Relaxed structures: AcAg2BS4

A uniaxial stress strained AcAg2BS4 along [100]. Positive strain is tensile. Indices refer to the conventional cell of the ordered crystal (I222). On the tetragonal axes of the simpler crystal in which B and S aren't told apart, [100] is of the type <100>. The atoms and the rest of the lattice relaxed, so that the only stress is the imposed one.

AcAg2BS4 (I222), relaxed in PBEsol:
{"group": "I222", "cell": {"a": 6.461, "b": 6.514, "c": 7.35}, "sites": [["Ac", "2b", 0, 0.5, 0.5], ["Ag", "4i", 0, 0, 0.2275], ["B", "2d", 0, 0.5, 0], ["S", "8k", 0.1772, 0.3262, 0.1435]]}

AcAg2BS4 (I222), -1.2% uniaxial strain along [100], relaxed in r2SCAN:
{"group": "I222", "cell": {"a": 6.505, "b": 6.616, "c": 7.471}, "sites": [["Ac", "2b", 0, 0.5, 0.5], ["Ag", "4i", 0, 0, 0.231], ["B", "2d", 0, 0.5, 0], ["S", "8k", 0.1753, 0.3277, 0.1432]]}

AcAg2BS4 (I222), -1.2% uniaxial strain along [100], relaxed in PBEsol:
{"group": "I222", "cell": {"a": 6.384, "b": 6.542, "c": 7.388}, "sites": [["Ac", "2b", 0, 0.5, 0.5], ["Ag", "4i", 0, 0, 0.2223], ["B", "2d", 0, 0.5, 0], ["S", "8k", 0.1783, 0.3267, 0.1431]]}

AcAg2BS4 (I222), -1.2% uniaxial strain along [100], relaxed in HSE06 (doubtful):
{"group": "I222", "cell": {"a": 6.506, "b": 6.602, "c": 7.473}, "sites": [["Ac", "2b", 0, 0.5, 0.5], ["Ag", "4i", 0, 0, 0.2465], ["B", "2d", 0, 0.5, 0], ["S", "8k", 0.1733, 0.3276, 0.143]]}

AcAg2BS4 (I222), -2.4% uniaxial strain along [100], relaxed in r2SCAN:
{"group": "I222", "cell": {"a": 6.426, "b": 6.639, "c": 7.514}, "sites": [["Ac", "2b", 0, 0.5, 0.5], ["Ag", "4i", 0, 0, 0.2275], ["B", "2d", 0, 0.5, 0], ["S", "8k", 0.1763, 0.328, 0.1426]]}

AcAg2BS4 (I222), -2.4% uniaxial strain along [100], relaxed in PBEsol:
{"group": "I222", "cell": {"a": 6.307, "b": 6.567, "c": 7.431}, "sites": [["Ac", "2b", 0, 0.5, 0.5], ["Ag", "4i", 0, 0, 0.2189], ["B", "2d", 0, 0.5, 0], ["S", "8k", 0.1792, 0.3271, 0.1427]]}

AcAg2BS4 (I222), -2.4% uniaxial strain along [100], relaxed in HSE06 (doubtful):
{"group": "I222", "cell": {"a": 6.427, "b": 6.626, "c": 7.517}, "sites": [["Ac", "2b", 0, 0.5, 0.5], ["Ag", "4i", 0, 0, 0.2429], ["B", "2d", 0, 0.5, 0], ["S", "8k", 0.1742, 0.3278, 0.1424]]}

AcAg2BS4 (I222), -3.6% uniaxial strain along [100], relaxed in r2SCAN:
{"group": "I222", "cell": {"a": 6.347, "b": 6.659, "c": 7.562}, "sites": [["Ac", "2b", 0, 0.5, 0.5], ["Ag", "4i", 0, 0, 0.2237], ["B", "2d", 0, 0.5, 0], ["S", "8k", 0.1773, 0.3283, 0.142]]}

AcAg2BS4 (I222), -3.6% uniaxial strain along [100], relaxed in PBEsol:
{"group": "I222", "cell": {"a": 6.229, "b": 6.59, "c": 7.48}, "sites": [["Ac", "2b", 0, 0.5, 0.5], ["Ag", "4i", 0, 0, 0.2159], ["B", "2d", 0, 0.5, 0], ["S", "8k", 0.1802, 0.3275, 0.1422]]}

AcAg2BS4 (I222), -3.6% uniaxial strain along [100], relaxed in HSE06 (doubtful):
{"group": "I222", "cell": {"a": 6.348, "b": 6.641, "c": 7.57}, "sites": [["Ac", "2b", 0, 0.5, 0.5], ["Ag", "4i", 0, 0, 0.2377], ["B", "2d", 0, 0.5, 0], ["S", "8k", 0.1752, 0.3279, 0.1417]]}

AcAg2BS4 (I222), -3.6% uniaxial strain along [100], other dimensions held, relaxed in r2SCAN:
{"group": "I222", "cell": {"a": 6.347, "b": 6.594, "c": 7.431}, "sites": [["Ac", "2b", 0, 0.5, 0.5], ["Ag", "4i", 0, 0, 0.2241], ["B", "2d", 0, 0.5, 0], ["S", "8k", 0.1783, 0.3273, 0.1421]]}

AcAg2BS4 (I222), -3.6% uniaxial strain along [100], other dimensions held, relaxed in PBEsol:
{"group": "I222", "cell": {"a": 6.229, "b": 6.514, "c": 7.35}, "sites": [["Ac", "2b", 0, 0.5, 0.5], ["Ag", "4i", 0, 0, 0.2179], ["B", "2d", 0, 0.5, 0], ["S", "8k", 0.1813, 0.3263, 0.1419]]}

AcAg2BS4 (I222), -3.6% uniaxial strain along [100], other dimensions held, relaxed in HSE06 (doubtful):
{"group": "I222", "cell": {"a": 6.348, "b": 6.585, "c": 7.431}, "sites": [["Ac", "2b", 0, 0.5, 0.5], ["Ag", "4i", 0, 0, 0.2378], ["B", "2d", 0, 0.5, 0], ["S", "8k", 0.1762, 0.3269, 0.1419]]}
